As3Al2B3N8 (Pmm2)

As3Al2B3N8 was modelled from Ga3Al2B3N8 (Pmm2; itself made from BN by substitution) by replacing Ga by As.

Method
Structure relaxed by PBE+D3(BJ) in the program VASP.

Computing times, on virtual CPUs of a shared server
Method | k-points | One run
PBE+D3(BJ) (VASP) | 12×5×3 | 3.8 min on 1 CPU
One run is the wall time to compute the 16-atom cell from scratch, at fixed geometry with those k-points, plus any analysis of its bands, orbitals and charges, which differs between methods.

The cell's proportions changed by 23% as it relaxed. A machine-learned potential finds that this structure, once disturbed, distorts and gains at least 291 meV per atom. The density of states is a broadened average over interpolated bands, and can be 20% or more from the value at the Fermi level itself.

Structure
The crystal is orthorhombic (Pmm2). Its primitive cell in extended XYZ format, in Å:
16
Lattice="2.8121 0 0 0 5.8385 0 0 0 11.2023" pbc="T T T"
B 0 0 5.895
B 1.406 2.919 8.272
B 1.406 0 7.995
N 0 0 2.153
N 1.406 2.919 1.098
N 1.406 0 5.253
N 0 2.919 3.997
N 0 0 7.325
N 1.406 2.919 6.836
N 1.406 0 9.411
N 0 2.919 8.905
Al 1.406 2.919 2.936
Al 0 2.919 5.784
As 0 2.919 11.077
As 0 0 10.627
As 1.406 0 3.256

Properties
Formation energy (eV/atom): PBE+D3(BJ) gives −0.117
Volume per atom (Å³): PBE+D3(BJ) gives 11.50
Density of states within 0.4 eV of E_F (states/eV per atom): PBE+D3(BJ) gives 0.25

It has no band gap in PBE+D3(BJ).